Relaxed structures: BaLaFeSnO6

In BaLaFeSnO6, the spins of the Fe atoms were started parallel, alternating in sign from one plane of Fe to the next, or absent. Indices refer to the conventional cell of the ordered crystal (Pc). The atoms, the lattice and the sizes of the moments relaxed in each state.

BaLaFeSnO6 (Pc), spins ferromagnetic, relaxed in r2SCAN:
{"group": "Pc", "cell": {"a": 5.72, "b": 5.744, "c": 9.869, "beta": 125.3}, "sites": [["Ba", "2a", 0.0059, 0.2432, 0.0003], ["Fe", "2a", 0.7562, 0.2465, 0.2493], ["La", "2a", 0.5179, 0.2826, 0.5005], ["O", "2a", 0.0885, 0.2451, 0.4987], ["O", "2a", 0.4682, 0.2712, 0.0033], ["O", "2a", 0.5155, 0.035, 0.2906], ["O", "2a", 0.5407, 0.4963, 0.7791], ["O", "2a", 0.9319, 0.0284, 0.7104], ["O", "2a", 0.98, 0.4946, 0.222], ["Sn", "2a", 0.2564, 0.2444, 0.7497]]}

BaLaFeSnO6 (Pc), spins ferromagnetic, relaxed in PBEsol:
{"group": "Pc", "cell": {"a": 5.693, "b": 5.731, "c": 9.823, "beta": 125.25}, "sites": [["Ba", "2a", 0.0054, 0.2406, 0.0003], ["Fe", "2a", 0.7567, 0.2458, 0.2496], ["La", "2a", 0.519, 0.2891, 0.5007], ["O", "2a", 0.0924, 0.2432, 0.4976], ["O", "2a", 0.4662, 0.2741, 0.0044], ["O", "2a", 0.5147, 0.0412, 0.2936], ["O", "2a", 0.5466, 0.4931, 0.7807], ["O", "2a", 0.9227, 0.0321, 0.707], ["O", "2a", 0.9813, 0.4907, 0.2206], ["Sn", "2a", 0.2562, 0.2428, 0.7494]]}

BaLaFeSnO6 (Pc), spins alternating (001) planes, relaxed in r2SCAN:
{"group": "Pc", "cell": {"a": 5.72, "b": 5.744, "c": 9.862, "beta": 125.31}, "sites": [["Ba", "2a", 0.9941, 0.2567, 0.4998], ["Fe", "2a", 0.2437, 0.2532, 0.2507], ["La", "2a", 0.482, 0.2181, 0.9995], ["O", "2a", 0.0202, 0.0053, 0.2777], ["O", "2a", 0.0676, 0.4721, 0.7893], ["O", "2a", 0.4595, 0.0032, 0.7211], ["O", "2a", 0.4841, 0.4653, 0.2097], ["O", "2a", 0.5309, 0.2292, 0.4965], ["O", "2a", 0.913, 0.2546, 0.0015], ["Sn", "2a", 0.7436, 0.2556, 0.7503]]}

BaLaFeSnO6 (Pc), spins alternating (001) planes, relaxed in PBEsol:
{"group": "Pc", "cell": {"a": 5.694, "b": 5.732, "c": 9.809, "beta": 125.29}, "sites": [["Ba", "2a", 0.9946, 0.2408, 0.9998], ["Fe", "2a", 0.2429, 0.2462, 0.7504], ["La", "2a", 0.4808, 0.2885, 0.4994], ["O", "2a", 0.019, 0.4907, 0.7788], ["O", "2a", 0.0769, 0.0313, 0.2928], ["O", "2a", 0.4536, 0.4939, 0.2196], ["O", "2a", 0.4845, 0.0407, 0.7068], ["O", "2a", 0.5324, 0.2735, 0.995], ["O", "2a", 0.9104, 0.244, 0.5031], ["Sn", "2a", 0.7437, 0.2428, 0.2506]]}

BaLaFeSnO6 (Pc), no spin, relaxed in r2SCAN:
{"group": "Pc", "cell": {"a": 5.642, "b": 5.632, "c": 9.715, "beta": 125.23}, "sites": [["Ba", "2a", 0.0063, 0.2464, 0.0001], ["Fe", "2a", 0.756, 0.2496, 0.25], ["La", "2a", 0.5164, 0.2706, 0.5014], ["O", "2a", 0.0719, 0.2487, 0.4945], ["O", "2a", 0.4775, 0.266, 0.0062], ["O", "2a", 0.524, 0.0291, 0.2836], ["O", "2a", 0.5366, 0.4944, 0.276], ["O", "2a", 0.9428, 0.0156, 0.7172], ["O", "2a", 0.9731, 0.4974, 0.2248], ["Sn", "2a", 0.2566, 0.2454, 0.7499]]}

BaLaFeSnO6 (Pc), no spin, relaxed in PBEsol:
{"group": "Pc", "cell": {"a": 5.619, "b": 5.612, "c": 9.657, "beta": 125.2}, "sites": [["Ba", "2a", 0.006, 0.2448, 0.0001], ["Fe", "2a", 0.7564, 0.2492, 0.2502], ["La", "2a", 0.5179, 0.2783, 0.5016], ["O", "2a", 0.0751, 0.2484, 0.4921], ["O", "2a", 0.4751, 0.2719, 0.008], ["O", "2a", 0.5265, 0.0362, 0.2882], ["O", "2a", 0.5437, 0.4969, 0.2782], ["O", "2a", 0.9303, 0.0186, 0.7128], ["O", "2a", 0.9737, 0.4936, 0.2232], ["Sn", "2a", 0.2566, 0.2429, 0.7495]]}
